ZrTiNi4 (Cmmm)

ZrTiNi4 was modelled from TiNi2 (I4/mmm) by replacing 50% of the Ti by Zr in an ordered pattern.

Method
Structure relaxed by r2SCAN in the program VASP. Also run on that structure: TM (VASP) and all-electron PBEsol (FLEUR). Relaxed separately: the machine-learned potential MACE-MPA-0.

Computing times, on virtual CPUs of a shared AMD EPYC server
Method | k-points | One run
r2SCAN (VASP) | 10×10×9 | not given
r2SCAN (GPAW) | 10×10×9 | 8.6 min on 8 CPUs
PBEsol (FLEUR) | 10×10×9 | not given
rSCAN (VASP) | 10×10×9 | not given
TM (VASP) | 10×10×9 | not given
MACE-MPA-0 | n/a | under 1 s on 1 CPU
One run is the wall time to compute the 6-atom cell from scratch, at fixed geometry with those k-points, plus any analysis of its bands, orbitals and charges, which differs between methods.

A machine-learned potential finds that this structure, once disturbed, distorts and gains at least 10 meV per atom. The properties listed below are for a state with no moment on Ni. TM is Tao and Mo's meta-GGA, which comes from an expansion of the density matrix. The density of states is a broadened average over interpolated bands, and can be 20% or more from the value at the Fermi level itself.

Structure
Orthorhombic, Cmmm (No. 65), with a = 4.467 Å, b = 7.987 Å, c = 4.440 Å
Zr 2a (0, 0, 0)
Ti 2c (0, 1/2, 1/2)
Ni 4i (0, 0.337, 0), 4j (0, 0.172, 1/2)

Stability
At 0 K, MACE-MPA-0 finds it unstable, with imaginary vibration at the zone centre (down to 68i cm⁻¹).

Properties
Property | Method and value
Formation energy (eV/atom) | r2SCAN gives −0.339, MACE-MPA-0 gives −0.368
Volume per atom (Å³) | r2SCAN gives 13.20, MACE-MPA-0 gives 13.63
Bulk modulus (GPa) | MACE-MPA-0 gives 137
Density of states within 0.4 eV of E_F (states/eV per atom) | r2SCAN gives 0.87, TM gives 0.94, PBEsol gives 0.96

It has no band gap in r2SCAN.